Relaxed structures from a DFT study of N on O's site in GeO2 (P42/mnm)

They can include metastable forms and reference structures, such as a clean host or a free molecule. Learned potentials proposed many of the starting structures, and made any amorphous part.

A periodic cell (Ge32NO63, net moment 1 μB), relaxed in HSE06:
96
Lattice="0 8.8233 -5.7402 8.8233 0 -5.7402 -8.8233 0 -5.7402" pbc="T T T"
O 0.846 7.953 -15.774
O -1.352 7.469 -14.348
O 0.854 3.563 -12.912
O -0.854 5.266 -12.914
Ge -2.203 6.619 -12.912
Ge 2.209 6.618 -12.915
O -3.554 7.968 -12.914
O 0.855 7.967 -12.912
O 5.268 7.969 -12.915
O -1.343 3.052 -11.479
Ge -4.409 4.413 -11.48
Ge 0 4.421 -11.479
O -3.059 5.764 -11.479
O 1.355 5.765 -11.479
O -5.769 7.478 -11.48
O -1.349 7.472 -11.48
O 3.062 7.472 -11.479
Ge -4.401 8.821 -11.479
O -0.87 0.843 -10.034
Ge -2.205 2.204 -10.042
Ge 2.22 2.219 -10.035
O -3.554 3.56 -10.046
O 0.854 3.562 -10.046
O 5.275 3.564 -10.04
O -5.263 5.267 -10.046
O -0.854 5.267 -10.044
O 3.565 5.272 -10.04
Ge -6.617 6.616 -10.042
Ge -2.202 6.619 -10.047
Ge 2.209 6.618 -10.043
Ge 6.615 6.614 -10.041
O -3.554 7.968 -10.044
O 0.855 7.967 -10.046
O 5.268 7.969 -10.044
Ge 0.005 0.004 -8.606
O -3.065 1.355 -8.606
O 1.358 1.357 -8.592
O 5.759 1.355 -8.612
O -5.759 3.062 -8.614
O -1.348 3.059 -8.61
O 3.064 3.062 -8.605
Ge -4.406 4.415 -8.61
Ge 0 4.412 -8.608
Ge 4.417 4.415 -8.608
O -7.467 5.758 -8.606
O -3.058 5.765 -8.613
O 1.356 5.758 -8.612
O 5.766 5.765 -8.606
O -5.762 7.473 -8.61
O -1.352 7.469 -8.611
O 3.061 7.474 -8.609
Ge -4.41 8.822 -8.608
Ge 4.414 8.822 -8.61
O -5.26 0.852 -7.172
O -0.855 0.853 -7.172
O 3.561 0.854 -7.174
Ge -6.603 2.219 -7.183
Ge -2.204 2.208 -7.175
Ge 2.205 2.204 -7.167
Ge 6.618 2.204 -7.177
O -3.548 3.564 -7.178
O 0.857 3.56 -7.174
O 5.27 3.559 -7.173
O -5.259 5.273 -7.178
O -0.854 5.266 -7.175
O 3.56 5.268 -7.173
Ge -2.208 6.614 -7.177
Ge 2.205 6.616 -7.177
O 0.845 7.952 -7.184
Ge 0.001 0 -5.739
Ge 4.413 0 -5.739
N -7.486 1.337 -5.739
O -3.058 1.355 -5.739
O 1.352 1.35 -5.739
O 5.764 1.353 -5.739
O -5.736 3.085 -5.739
O -1.349 3.06 -5.739
O 3.063 3.06 -5.738
Ge -4.406 4.416 -5.739
Ge 0.002 4.412 -5.739
O -3.059 5.764 -5.739
O 1.354 5.763 -5.739
O -1.356 7.465 -5.739
Ge -0.024 8.798 -5.739
O -5.261 0.852 -4.306
O -0.855 0.853 -4.306
O 3.562 0.854 -4.305
Ge -2.204 2.208 -4.303
Ge 2.205 2.204 -4.311
O 0.857 3.561 -4.305
O -0.854 5.266 -4.304
Ge 0.005 0.004 -2.872
O 1.357 1.356 -2.885
O -1.347 3.059 -2.868
Ge 0 4.412 -2.871
O -0.87 0.843 -1.444

A periodic cell (Ge32NO63, charge -1), relaxed in HSE06:
96
Lattice="0 8.8233 -5.7402 8.8233 0 -5.7402 -8.8233 0 -5.7402" pbc="T T T"
O 0.832 7.934 -15.761
Ge -0.004 8.821 -14.35
Ge -0.001 4.421 -14.349
O -1.359 7.467 -14.343
O 3.062 7.475 -14.35
O 0.85 3.598 -12.931
O -0.865 5.271 -12.913
Ge -2.212 6.612 -12.916
Ge 2.208 6.618 -12.917
O -3.554 7.958 -12.912
O 0.849 7.964 -12.911
O 5.267 7.973 -12.916
O -1.353 3.056 -11.481
Ge 0.005 4.406 -11.481
O -3.068 5.755 -11.481
O 1.355 5.771 -11.481
O -5.769 7.472 -11.481
O -1.357 7.468 -11.481
O 3.061 7.477 -11.481
Ge -0.003 8.821 -11.482
Ge 2.171 2.173 -10.086
O -0.866 5.271 -10.05
Ge 6.628 6.629 -10.053
O -3.554 7.958 -10.05
O 0.849 7.964 -10.052
O -0.889 0.834 -10.021
Ge -2.198 2.197 -10.042
O -3.561 3.554 -10.045
O 0.851 3.597 -10.031
O 5.279 3.566 -10.043
O -5.27 5.265 -10.045
O 3.566 5.28 -10.043
Ge -6.627 6.626 -10.042
Ge -2.213 6.612 -10.046
Ge 2.208 6.618 -10.046
O 5.267 7.973 -10.046
Ge -4.404 0 -8.608
O 1.343 1.343 -8.59
O -3.059 1.357 -8.609
O -5.775 3.051 -8.597
O -1.35 3.064 -8.609
O 3.049 3.05 -8.626
Ge -4.422 4.403 -8.608
Ge -0.001 4.421 -8.614
Ge 4.402 4.403 -8.615
O -7.467 5.764 -8.609
O -3.062 5.762 -8.606
O 1.356 5.764 -8.614
O 5.761 5.762 -8.616
O -1.358 7.467 -8.62
O 3.062 7.475 -8.613
Ge -0.004 8.821 -8.612
O -5.227 0.853 -7.192
O -0.86 0.851 -7.171
O 3.562 0.855 -7.175
Ge -2.206 2.209 -7.177
Ge 2.203 2.204 -7.185
Ge 6.625 2.197 -7.18
O -3.545 3.566 -7.18
O 0.853 3.562 -7.175
O 5.262 3.554 -7.177
O -5.257 5.281 -7.18
O -0.851 5.269 -7.176
O 3.553 5.264 -7.177
Ge -2.196 6.629 -7.169
Ge 2.196 6.626 -7.18
O 0.832 7.934 -7.202
Ge -6.652 2.172 -7.137
Ge -4.419 0.007 -5.741
Ge 4.413 0.006 -5.741
Ge -8.759 0.065 -5.741
N -7.473 1.351 -5.741
O -3.053 1.355 -5.741
O 1.352 1.352 -5.741
O 5.759 1.358 -5.741
O -5.73 3.095 -5.741
O -1.348 3.063 -5.741
O 3.056 3.058 -5.741
Ge -4.417 4.408 -5.741
Ge 0.005 4.414 -5.741
Ge 4.407 4.408 -5.741
O -3.058 5.766 -5.741
O 1.357 5.759 -5.741
O -1.342 7.484 -5.741
O -5.226 0.853 -4.291
O -0.86 0.851 -4.312
O 3.562 0.856 -4.307
Ge -2.206 2.209 -4.306
Ge 2.203 2.204 -4.297
O 0.853 3.562 -4.307
O -0.851 5.269 -4.306
Ge -4.404 0.001 -2.874
O 1.343 1.343 -2.892
O -3.059 1.357 -2.873
O -1.35 3.064 -2.873
O -0.89 0.834 -1.462

A periodic cell (Ge32NO63, charge +1), relaxed in DD-RSH-CAM:
96
Lattice="0 8.8233 -5.7402 8.8233 0 -5.7402 -8.8233 0 -5.7402" pbc="T T T"
O 0.853 8.019 -15.788
O 1.352 5.797 -14.364
O -1.347 7.472 -14.339
O 3.07 7.473 -14.342
O 0.869 3.613 -13.019
O -0.857 5.263 -12.934
Ge -2.19 6.617 -12.912
Ge 2.207 6.604 -12.91
O -3.551 7.971 -12.917
O 0.854 7.963 -12.9
O 5.264 7.968 -12.898
Ge -0.012 4.349 -11.581
Ge -0.07 0.046 -11.454
O -1.423 3.067 -11.528
O 1.363 5.698 -11.472
O -3.025 5.756 -11.467
O 5.757 5.796 -11.464
O -1.332 7.44 -11.461
O -5.752 7.477 -11.466
O 3.046 7.457 -11.473
O 7.449 7.495 -11.463
Ge -4.367 8.799 -11.493
Ge 0.013 8.821 -11.467
N 1.222 1.631 -11.376
O 0.824 2.916 -10.622
Ge -2.229 2.211 -10.052
O -0.728 5.119 -10.051
O -0.915 0.849 -10.006
Ge 2.437 2.119 -10.006
O -3.558 3.566 -10.047
O 5.282 3.579 -10.031
O -5.253 5.271 -10.043
O 3.563 5.273 -10.035
Ge -6.614 6.638 -10.04
Ge -2.218 6.641 -10.041
Ge 2.193 6.601 -10.044
Ge 6.607 6.647 -10.028
O -3.539 7.962 -10.037
O 0.857 7.964 -10.032
O 5.244 7.984 -10.026
Ge -4.432 0.013 -8.598
Ge 0.014 0.014 -8.595
O -3.072 1.381 -8.593
O 1.398 1.352 -8.591
O -5.742 3.064 -8.616
O -1.32 3.07 -8.61
O 3.047 3.088 -8.611
Ge -4.399 4.416 -8.611
Ge 4.429 4.449 -8.608
O 1.328 5.723 -8.601
O -3.016 5.757 -8.616
O 5.768 5.784 -8.6
O -1.321 7.434 -8.606
O 3.031 7.456 -8.598
Ge -4.386 8.789 -8.58
Ge -0.125 4.509 -8.47
O -0.845 0.85 -7.164
O 3.568 0.848 -7.168
Ge -2.201 2.205 -7.167
Ge 2.196 2.196 -7.166
Ge 6.578 2.204 -7.189
Ge -6.597 2.275 -7.181
O -3.516 3.589 -7.183
O 0.822 3.588 -7.183
O 5.237 3.567 -7.184
O -5.246 5.269 -7.182
O 3.56 5.279 -7.166
Ge 2.207 6.63 -7.155
Ge -2.232 6.657 -7.157
O -5.288 0.84 -7.145
O -0.895 5.305 -7.094
O 0.866 8.032 -7.134
Ge 4.391 0.009 -5.719
O -3.049 1.352 -5.735
O 1.35 1.364 -5.732
O 5.738 1.35 -5.736
O -5.644 3.057 -5.739
O -1.345 3.058 -5.735
O 3.042 3.06 -5.745
Ge -4.379 4.427 -5.737
Ge 0.006 4.414 -5.703
Ge 4.405 4.416 -5.738
O 1.348 5.785 -5.734
O -5.193 0.801 -4.295
O -0.848 0.841 -4.297
O 3.542 0.853 -4.29
Ge -2.197 2.211 -4.302
Ge 2.203 2.209 -4.299
O 0.857 3.575 -4.311
O -0.858 5.277 -4.307
Ge 0.018 0.022 -2.855
O -3.07 1.35 -2.875
O 1.358 1.379 -2.866
O -1.363 3.058 -2.877
Ge -0.012 4.434 -2.905
O -0.898 0.843 -1.448

A periodic cell (Ge32NO63, net moment 1 μB), relaxed in DD-RSH-CAM:
96
Lattice="0 8.8233 -5.7402 8.8233 0 -5.7402 -8.8233 0 -5.7402" pbc="T T T"
O 0.841 7.955 -15.774
O -1.356 7.465 -14.347
Ge -4.409 8.822 -14.35
O 0.852 3.567 -12.913
O -0.85 5.263 -12.914
Ge -2.203 6.619 -12.911
Ge 2.209 6.618 -12.915
O -3.558 7.972 -12.913
O 0.852 7.971 -12.912
O 5.264 7.971 -12.915
O -1.346 3.049 -11.479
Ge -4.409 4.413 -11.48
Ge 0 4.421 -11.479
O -3.055 5.767 -11.479
O 1.359 5.768 -11.479
O -5.772 7.475 -11.48
O -1.352 7.469 -11.48
O 3.059 7.469 -11.479
Ge -4.401 8.822 -11.479
O -0.868 0.839 -10.034
Ge -2.205 2.204 -10.042
Ge 2.224 2.223 -10.03
O -3.557 3.563 -10.046
O 0.852 3.566 -10.045
O 5.271 3.567 -10.039
O -5.259 5.264 -10.046
O -0.851 5.263 -10.044
O 3.568 5.269 -10.04
Ge -6.618 6.616 -10.042
Ge -2.202 6.619 -10.048
Ge 2.209 6.618 -10.043
Ge 6.614 6.613 -10.041
O -3.558 7.971 -10.044
O 0.852 7.97 -10.046
O 5.264 7.972 -10.044
Ge 0.004 0.003 -8.605
O -3.061 1.358 -8.607
O 1.361 1.36 -8.591
O 5.762 1.358 -8.612
O -5.76 3.06 -8.617
O -1.351 3.056 -8.61
O 3.062 3.06 -8.601
Ge -4.405 4.417 -8.611
Ge 0 4.412 -8.608
Ge 4.418 4.416 -8.607
O -7.464 5.762 -8.607
O -3.054 5.769 -8.613
O 1.359 5.761 -8.612
O 5.769 5.768 -8.605
O -5.766 7.47 -8.61
O -1.356 7.465 -8.611
O 3.058 7.471 -8.609
Ge -4.41 8.822 -8.608
O -5.256 0.85 -7.173
O -0.852 0.849 -7.172
O 3.565 0.851 -7.174
Ge -6.599 2.223 -7.189
Ge -2.204 2.208 -7.175
Ge 2.205 2.204 -7.165
Ge 6.618 2.203 -7.177
O -3.552 3.567 -7.178
O 0.853 3.564 -7.173
O 5.267 3.562 -7.172
O -5.255 5.269 -7.179
O -0.851 5.263 -7.175
O 3.563 5.265 -7.173
Ge -2.209 6.613 -7.177
Ge 2.205 6.616 -7.177
O 0.841 7.954 -7.184
Ge 0.001 0 -5.739
Ge 4.413 0 -5.74
N -7.484 1.338 -5.739
O -3.054 1.358 -5.739
O 1.355 1.353 -5.739
O 5.767 1.356 -5.739
O -5.739 3.083 -5.739
O -1.353 3.057 -5.739
O 3.06 3.057 -5.738
Ge -4.406 4.416 -5.739
Ge 0.001 4.412 -5.739
O -3.056 5.766 -5.739
O 1.357 5.767 -5.739
O -1.362 7.46 -5.739
Ge -0.03 8.792 -5.739
O -5.257 0.85 -4.306
O -0.852 0.849 -4.306
O 3.565 0.85 -4.305
Ge -2.204 2.208 -4.303
Ge 2.205 2.203 -4.312
O 0.853 3.564 -4.305
O -0.851 5.263 -4.304
Ge 0.004 0.003 -2.872
O 1.361 1.36 -2.887
O -1.351 3.056 -2.868
Ge 0 4.412 -2.871
O -0.868 0.839 -1.444

A periodic cell (Ge32NO63, charge -1), relaxed in DD-RSH-CAM:
96
Lattice="0 8.8233 -5.7402 8.8233 0 -5.7402 -8.8233 0 -5.7402" pbc="T T T"
O 0.831 7.939 -15.76
Ge 0 4.42 -14.349
O -1.362 7.463 -14.344
O 3.059 7.471 -14.349
Ge -0.004 8.821 -14.35
O 0.845 3.602 -12.931
O -0.863 5.269 -12.913
Ge -2.212 6.612 -12.916
Ge 2.208 6.618 -12.917
O -3.557 7.96 -12.913
O 0.846 7.967 -12.91
O 5.263 7.977 -12.917
O -1.358 3.053 -11.481
Ge 0.004 4.407 -11.481
O -3.065 5.759 -11.481
O 1.358 5.774 -11.481
O -5.772 7.468 -11.481
O -1.36 7.465 -11.481
O 3.058 7.473 -11.481
Ge -0.004 8.821 -11.482
Ge 2.175 2.176 -10.083
Ge 6.627 6.628 -10.053
O 0.846 7.967 -10.052
O -0.884 0.834 -10.02
Ge -2.198 2.196 -10.042
O -3.564 3.557 -10.045
O 0.846 3.601 -10.031
O 5.274 3.569 -10.042
O -5.267 5.261 -10.045
O -0.863 5.269 -10.049
O 3.568 5.276 -10.042
Ge -6.628 6.626 -10.042
Ge -2.212 6.612 -10.046
Ge 2.208 6.618 -10.046
O -3.557 7.961 -10.049
O 5.263 7.976 -10.046
Ge -4.404 0 -8.608
O 1.346 1.347 -8.589
O -3.055 1.359 -8.608
O -5.776 3.049 -8.601
O 3.047 3.049 -8.622
O -1.354 3.061 -8.609
Ge -4.421 4.404 -8.608
Ge -0.001 4.421 -8.614
Ge 4.402 4.404 -8.614
O -7.465 5.768 -8.609
O -3.058 5.766 -8.607
O 1.358 5.768 -8.614
O 5.765 5.766 -8.615
O -1.362 7.463 -8.619
O 3.059 7.471 -8.613
Ge -0.004 8.821 -8.613
O -5.223 0.848 -7.191
O -0.857 0.848 -7.17
O 3.565 0.852 -7.174
Ge -2.207 2.209 -7.177
Ge 2.202 2.204 -7.184
Ge 6.625 2.196 -7.18
O -3.549 3.569 -7.18
O 0.85 3.566 -7.175
O 5.259 3.557 -7.177
O -5.255 5.276 -7.18
O -0.847 5.265 -7.177
O 3.557 5.261 -7.177
Ge -2.197 6.628 -7.169
Ge 2.195 6.626 -7.18
O 0.831 7.94 -7.203
Ge -6.649 2.176 -7.14
Ge -4.418 0.005 -5.741
Ge 4.413 0.006 -5.741
Ge -8.762 0.063 -5.741
N -7.471 1.352 -5.741
O -3.05 1.359 -5.741
O 1.354 1.355 -5.741
O 5.763 1.36 -5.741
O -5.731 3.094 -5.741
O -1.352 3.06 -5.741
O 3.054 3.055 -5.741
Ge -4.418 4.407 -5.741
Ge 0.005 4.414 -5.741
Ge 4.407 4.408 -5.741
O -3.055 5.769 -5.741
O 1.359 5.763 -5.741
O -1.348 7.477 -5.741
O -5.222 0.847 -4.292
O -0.857 0.848 -4.312
O 3.565 0.852 -4.308
Ge -2.206 2.209 -4.305
Ge 2.202 2.204 -4.298
O 0.85 3.566 -4.308
O -0.847 5.265 -4.306
Ge -4.404 0.001 -2.874
O 1.346 1.347 -2.893
O -3.056 1.359 -2.873
O -1.354 3.061 -2.873
O -0.885 0.833 -1.463
